Computed properties of FeNi2Pt4 (Immm)

FeNi2Pt4 was modelled from FeNi6 (Immm; itself made from Ni by substitution) by replacing 66.7% of the Ni by Pt in an ordered pattern.

How was it computed?
PBEsol: plane-wave DFT (VASP), gave the structure
SevenNet-0: machine-learned potential, relaxed for itself
r2SCAN: meta-GGA DFT (VASP), at the PBEsol geometry

Computing times, on virtual CPUs of a shared Intel Xeon server
Method | k-points | One run
PBEsol (VASP) | 14×14×14 | not given
r2SCAN (VASP) | 14×14×14 | not given
MS-PBEl (VASP) | 14×14×14 | not given
SevenNet-0 | n/a | under 1 s on 1 CPU
PBEsol+DMFT (w2dynamics) | 14×14×14 | 13 min on 16 CPUs
One run is the wall time to compute the 7-atom cell from scratch, at fixed geometry with those k-points, plus any analysis of its bands, orbitals and charges, which differs between methods. DMFT's k-points and times are for primitive cells, which can have fewer atoms, and one run covers its bands and all the iterations of its loop.

The density of states is a broadened average over interpolated bands, and can be 20% or more from the value at the Fermi level itself. The spins were started parallel, and another order may lie lower.

Where are the atoms?
The crystal is orthorhombic (Immm). Its primitive cell in JSON:
{"lattice_angstrom": [[-2.6897, 0.0, 0.0], [0.0, 3.6698, 0.0], [1.3449, -1.8349, -9.4626]], "species": ["Fe", "Pt", "Pt", "Pt", "Pt", "Ni", "Ni"], "fractional": [[0.0, 0.0, 0.0], [0.4294, 0.4294, 0.8589], [0.2892, 0.2892, 0.5785], [0.7108, 0.7108, 0.4215], [0.5706, 0.5706, 0.1411], [0.858, 0.858, 0.7161], [0.142, 0.142, 0.2839]]}

What does the calculation predict?
Property | Method and value
Formation energy (eV/atom) | PBEsol gives −0.128, SevenNet-0 gives −0.097
Spin moment per atom (μB) | PBEsol gives 0.78, r2SCAN gives 0.90
Volume per atom (Å³) | PBEsol gives 13.34, SevenNet-0 gives 13.79
Bulk modulus (GPa) | SevenNet-0 gives 218
Density of states within 0.4 eV of E_F (states/eV per atom) | PBEsol gives 1.25, r2SCAN gives 0.86

It has no band gap in PBEsol, and the states at the Fermi level are mainly Ni d and Pt d. Dynamical mean-field theory (PBEsol+DMFT in w2dynamics; U = 6.6 eV and J = 0.82 eV on Fe d; U = 8.5 eV and J = 0.93 eV on Ni d) describes the paramagnet at 600 K. Such results depend on U and J. The paramagnet is a bad metal, in which d electrons of Fe scatter too strongly to form quasiparticles, so it has no mass enhancement. It has unscreened d moments of up to 2.7 μB.

What is known of its stability?
At 0 K, SevenNet-0 finds no imaginary vibration in a supercell of 56 atoms. Its PBEsol energy of mixing from FeNi6 and FePt6 in the Immm structure is −62 meV/atom.